Relaxed structures: HgTe

In HgTe, every Te atom was replaced by S or Se. Each began in the structure of HgTe, and the atoms and the lattice relaxed within its symmetry.

HgTe (P3221), relaxed in PBEsol+D3(BJ) (GPAW):
{"group": "P3_221", "cell": {"a": 4.386, "c": 10.044}, "sites": [["Hg", "3a", 0, 0.3541, "1/3"], ["Te", "3b", 0, 0.4368, "5/6"]]}

HgS (P3221), relaxed in PBEsol+D3(BJ) (GPAW):
{"group": "P3_221", "cell": {"a": 4.001, "c": 9.309}, "sites": [["Hg", "3a", 0, 0.3277, "1/3"], ["S", "3b", 0, 0.4667, "5/6"]]}

HgSe (P3221), relaxed in PBEsol+D3(BJ) (GPAW):
{"group": "P3_221", "cell": {"a": 4.145, "c": 9.608}, "sites": [["Hg", "3a", 0, 0.3419, "1/3"], ["Se", "3b", 0, 0.4499, "5/6"]]}
